VCo2NiSi2 (Pmn21)

The starting structure is that of VCoSi (Pnma), with half of the V replaced by Ni in one ordered arrangement.

The geometry is from PBE (GPAW, 650 eV cutoff) under symmetry constraints. Values from the machine-learned potential MACE-MPA-0 follow a separate relaxation.

Computing times, on virtual CPUs of a shared server
Method | k-points | One run
PBE (GPAW) | 8×5×4 | 3.1 min on 8 CPUs
MACE-MPA-0 | n/a | under 1 s on 1 CPU
One run is the wall time to compute the 12-atom cell from scratch, at fixed geometry with those k-points, plus any analysis of its bands, orbitals and charges, which differs between methods.

The density of states is a broadened average over interpolated bands, and can be 20% or more from the value at the Fermi level itself. The properties listed below are for a state with no moment on Co or Ni.

The crystal is orthorhombic, Pmn21 (No. 31), with a = 3.638 Å, b = 5.671 Å, c = 6.839 Å. Its sites are Si 2a (0, 0.032, 0.869), 2a (0, 0.490, 0.634); V 2a (0, 0.271, 0.314); Co 2a (0, 0.895, 0.558), 2a (0, 0.412, 0.957); Ni 2a (0, 0.797, 0.168).

Property | PBE | MACE-MPA-0
Formation energy (eV/atom) | −0.461 | −0.502
Volume per atom (Å³) | 11.76 | 11.50
Bulk modulus (GPa) | n/a | 195
Density of states within 0.4 eV of E_F (states/eV per atom) | 0.99 | n/a

It has no band gap in PBE, and the states at the Fermi level are mainly Co d and V d.

At 0 K, MACE-MPA-0 finds no imaginary vibration in a supercell of 24 atoms.